Relaxed structures: AlBN2

Hydrostatic pressure was applied to AlBN2. The atoms and the lattice relaxed at each pressure.

AlBN2 (Cm), unstable to distortion according to a learned potential, relaxed in rev-vdW-DF2 (VASP):
{"group": "Cm", "cell": {"a": 13.553, "b": 2.705, "c": 7.884, "beta": 122.61}, "sites": [["Al", "2a", 0.0106, 0, 0.6448], ["Al", "2a", 0.0342, 0, 0.9785], ["Al", "2a", 0.4333, 0, 0.2311], ["B", "2a", 0.159, 0.5, 0.3498], ["B", "2a", 0.2214, 0.5, 0.947], ["B", "2a", 0.3255, 0, 0.6325], ["N", "2a", 0.0503, 0.5, 0.152], ["N", "2a", 0.0899, 0.5, 0.8406], ["N", "2a", 0.2131, 0, 0.4457], ["N", "2a", 0.2794, 0, 0.9993], ["N", "2a", 0.386, 0.5, 0.7174], ["N", "2a", 0.464, 0.5, 0.3946]]}

AlBN2 (Cm), at 4 GPa, relaxed in rev-vdW-DF2 (VASP):
{"group": "Cm", "cell": {"a": 13.061, "b": 2.693, "c": 7.674, "beta": 120.66}, "sites": [["Al", "2a", 0.006, 0, 0.637], ["Al", "2a", 0.0411, 0, 0.983], ["Al", "2a", 0.4298, 0, 0.2226], ["B", "2a", 0.1628, 0.5, 0.3629], ["B", "2a", 0.2226, 0.5, 0.9306], ["B", "2a", 0.3257, 0, 0.6506], ["N", "2a", 0.0585, 0.5, 0.16], ["N", "2a", 0.0901, 0.5, 0.8293], ["N", "2a", 0.2136, 0, 0.4624], ["N", "2a", 0.2811, 0, 0.982], ["N", "2a", 0.3873, 0.5, 0.732], ["N", "2a", 0.4481, 0.5, 0.3809]]}

AlBN2 (Cm), at 8 GPa, relaxed in rev-vdW-DF2 (VASP):
{"group": "Cm", "cell": {"a": 12.697, "b": 2.684, "c": 7.475, "beta": 119.23}, "sites": [["Al", "2a", 0.0023, 0, 0.6294], ["Al", "2a", 0.0478, 0, 0.9866], ["Al", "2a", 0.4273, 0, 0.2154], ["B", "2a", 0.1655, 0.5, 0.3748], ["B", "2a", 0.2237, 0.5, 0.917], ["B", "2a", 0.3262, 0, 0.6679], ["N", "2a", 0.0651, 0.5, 0.1666], ["N", "2a", 0.0908, 0.5, 0.8195], ["N", "2a", 0.2129, 0, 0.4779], ["N", "2a", 0.2827, 0, 0.9671], ["N", "2a", 0.3897, 0.5, 0.743], ["N", "2a", 0.4327, 0.5, 0.3681]]}

AlBN2 (Cm), at 12 GPa, relaxed in rev-vdW-DF2 (VASP):
{"group": "Cm", "cell": {"a": 12.623, "b": 2.687, "c": 7.228, "beta": 120.49}, "sites": [["Al", "2a", 0.0134, 0, 0.3842], ["Al", "2a", 0.0733, 0.5, 0.7994], ["Al", "2a", 0.4405, 0.5, 0.0008], ["B", "2a", 0.1723, 0.5, 0.2737], ["B", "2a", 0.2777, 0, 0.1188], ["B", "2a", 0.3291, 0, 0.5984], ["N", "2a", 0.0919, 0, 0.663], ["N", "2a", 0.1008, 0, 0.2382], ["N", "2a", 0.2131, 0.5, 0.0885], ["N", "2a", 0.2868, 0.5, 0.4944], ["N", "2a", 0.4053, 0, 0.1859], ["N", "2a", 0.4291, 0, 0.8215]]}
